Relaxed structures: Ag7Cu2

In Ag7Cu2, one Cu atom in 8 was replaced by Ni or Cd. All runs used one cell of 36 atoms, in which the atoms and the lattice relaxed.

Ag7Cu2 (R-3), relaxed in HSE06:
{"group": "R-3", "cell": {"a": 4.971, "c": 20.882}, "sites": [["Ag", "3a", 0, 0, 0], ["Ag", "18f", 0.0002, 0.3385, 0.8916], ["Cu", "6c", 0, 0, 0.3333]]}

Ag7Cu2 (R-3), relaxed in HSEsol:
{"group": "R-3", "cell": {"a": 4.894, "c": 20.538}, "sites": [["Ag", "3a", 0, 0, 0], ["Ag", "18f", 0.0002, 0.6618, 0.8916], ["Cu", "6c", 0, 0, 0.3333]]}

Ni substituting for Cu in Ag7Cu2 (R-3), 1 in 8, relaxed in r2SCAN:
{"group": "R3", "cell": {"a": 9.849, "c": 20.626}, "sites": [["Ag", "3a", 0, 0, 0.9999], ["Ag", "9b", 0.0003, 0.6701, 0.8917], ["Ag", "9b", 0.0007, 0.3307, 0.1083], ["Ag", "9b", 0.0027, 0.837, 0.7748], ["Ag", "9b", 0.0029, 0.166, 0.5586], ["Ag", "9b", 0.1637, 0.6671, 0.7744], ["Ag", "9b", 0.1638, 0.4964, 0.5589], ["Ag", "9b", 0.1662, 0.0023, 0.2252], ["Ag", "9b", 0.1668, 0.1641, 0.4414], ["Ag", "9b", 0.1674, 0.8322, 0.3333], ["Cu", "3a", 0, 0, 0.3332], ["Cu", "9b", 0.0065, 0.5031, 0.3333], ["Cu", "9b", 0.1669, 0.3342, 0], ["Ni", "3a", 0, 0, 0.6668]]}

Ni substituting for Cu in Ag7Cu2 (R-3), 1 in 8, relaxed in PBEsol:
{"group": "R3", "cell": {"a": 9.745, "c": 20.397}, "sites": [["Ag", "3a", 0, 0, 0], ["Ag", "9b", 0.0002, 0.6697, 0.8915], ["Ag", "9b", 0.0006, 0.3309, 0.1085], ["Ag", "9b", 0.0025, 0.8367, 0.775], ["Ag", "9b", 0.0026, 0.1661, 0.5584], ["Ag", "9b", 0.164, 0.667, 0.7747], ["Ag", "9b", 0.164, 0.4967, 0.5585], ["Ag", "9b", 0.1663, 0.0021, 0.225], ["Ag", "9b", 0.1668, 0.1644, 0.4416], ["Ag", "9b", 0.1674, 0.8324, 0.3334], ["Cu", "3a", 0, 0, 0.3333], ["Cu", "9b", 0.0051, 0.5025, 0.3333], ["Cu", "9b", 0.1668, 0.3339, 0], ["Ni", "3a", 0, 0, 0.6667]]}

Ni substituting for Cu in Ag7Cu2 (R-3), 1 in 8, relaxed in HSE06:
{"group": "R3", "cell": {"a": 9.938, "c": 20.851}, "sites": [["Ag", "3a", 0, 0, 0.9999], ["Ag", "9b", 0.0004, 0.6699, 0.8915], ["Ag", "9b", 0.0008, 0.3312, 0.1085], ["Ag", "9b", 0.0025, 0.837, 0.7748], ["Ag", "9b", 0.0025, 0.1657, 0.5587], ["Ag", "9b", 0.1642, 0.4968, 0.5584], ["Ag", "9b", 0.1642, 0.6672, 0.7747], ["Ag", "9b", 0.1663, 0.0019, 0.225], ["Ag", "9b", 0.1666, 0.1646, 0.4417], ["Ag", "9b", 0.1676, 0.8318, 0.3333], ["Cu", "3a", 0, 0, 0.3333], ["Cu", "9b", 0.007, 0.5032, 0.3333], ["Cu", "9b", 0.1668, 0.3341, 0], ["Ni", "3a", 0, 0, 0.6668]]}

Cd substituting for Cu in Ag7Cu2 (R-3), 1 in 8, relaxed in r2SCAN:
{"group": "R3", "cell": {"a": 9.894, "c": 20.741}, "sites": [["Ag", "3a", 0, 0, 0.0009], ["Ag", "9b", 0.0002, 0.8312, 0.7778], ["Ag", "9b", 0.0014, 0.1697, 0.8927], ["Ag", "9b", 0.0024, 0.8318, 0.1089], ["Ag", "9b", 0.0024, 0.1704, 0.5552], ["Ag", "9b", 0.0025, 0.6685, 0.5594], ["Ag", "9b", 0.0053, 0.3356, 0.774], ["Ag", "9b", 0.0078, 0.5019, 0.9997], ["Ag", "9b", 0.1673, 0.1621, 0.4407], ["Ag", "9b", 0.1675, 0.0058, 0.2246], ["Cd", "3a", 0, 0, 0.6665], ["Cu", "3a", 0, 0, 0.3325], ["Cu", "9b", 0.0017, 0.5018, 0.6668], ["Cu", "9b", 0.1691, 0.8272, 0.6669]]}

Cd substituting for Cu in Ag7Cu2 (R-3), 1 in 8, relaxed in PBEsol:
{"group": "R3", "cell": {"a": 9.788, "c": 20.524}, "sites": [["Ag", "3a", 0, 0, 0.0009], ["Ag", "9b", 0.0001, 0.8312, 0.7778], ["Ag", "9b", 0.0014, 0.1694, 0.8924], ["Ag", "9b", 0.0021, 0.6683, 0.5591], ["Ag", "9b", 0.0022, 0.1703, 0.5553], ["Ag", "9b", 0.0022, 0.8321, 0.1091], ["Ag", "9b", 0.0048, 0.3354, 0.7743], ["Ag", "9b", 0.0073, 0.5018, 0.9997], ["Ag", "9b", 0.1672, 0.1625, 0.441], ["Ag", "9b", 0.1674, 0.0053, 0.2244], ["Cd", "3a", 0, 0, 0.6665], ["Cu", "3a", 0, 0, 0.3326], ["Cu", "9b", 0.0014, 0.5015, 0.6667], ["Cu", "9b", 0.1689, 0.8277, 0.6669]]}

Cd substituting for Cu in Ag7Cu2 (R-3), 1 in 8, relaxed in HSE06:
{"group": "R3", "cell": {"a": 9.99, "c": 20.941}, "sites": [["Ag", "3a", 0, 0, 0.0009], ["Ag", "9b", 0.0001, 0.8312, 0.7778], ["Ag", "9b", 0.0014, 0.1694, 0.8924], ["Ag", "9b", 0.002, 0.6681, 0.5589], ["Ag", "9b", 0.0022, 0.1701, 0.5553], ["Ag", "9b", 0.0022, 0.8321, 0.1091], ["Ag", "9b", 0.0047, 0.3353, 0.7745], ["Ag", "9b", 0.0074, 0.5019, 0.9997], ["Ag", "9b", 0.1671, 0.1624, 0.441], ["Ag", "9b", 0.1675, 0.0053, 0.2243], ["Cd", "3a", 0, 0, 0.6666], ["Cu", "3a", 0, 0, 0.3324], ["Cu", "9b", 0.0014, 0.5013, 0.6668], ["Cu", "9b", 0.1688, 0.8281, 0.6669]]}

Cd substituting for Cu in Ag7Cu2 (R-3), 1 in 8, relaxed in HSEsol:
{"group": "R3", "cell": {"a": 9.83, "c": 20.608}, "sites": [["Ag", "3a", 0, 0, 0.0009], ["Ag", "9b", 0.0013, 0.1692, 0.8924], ["Ag", "9b", 0.0019, 0.6681, 0.5589], ["Ag", "9b", 0.0022, 0.8321, 0.1091], ["Ag", "9b", 0.0022, 0.1701, 0.5553], ["Ag", "9b", 0.0047, 0.3353, 0.7745], ["Ag", "9b", 0.0071, 0.5016, 0.9997], ["Ag", "9b", 0.1645, 0.6667, 0.4445], ["Ag", "9b", 0.1671, 0.1626, 0.441], ["Ag", "9b", 0.1675, 0.0053, 0.2243], ["Cd", "3a", 0, 0, 0.6666], ["Cu", "3a", 0, 0, 0.3325], ["Cu", "9b", 0.0013, 0.5015, 0.6668], ["Cu", "9b", 0.1683, 0.8281, 0.6669]]}
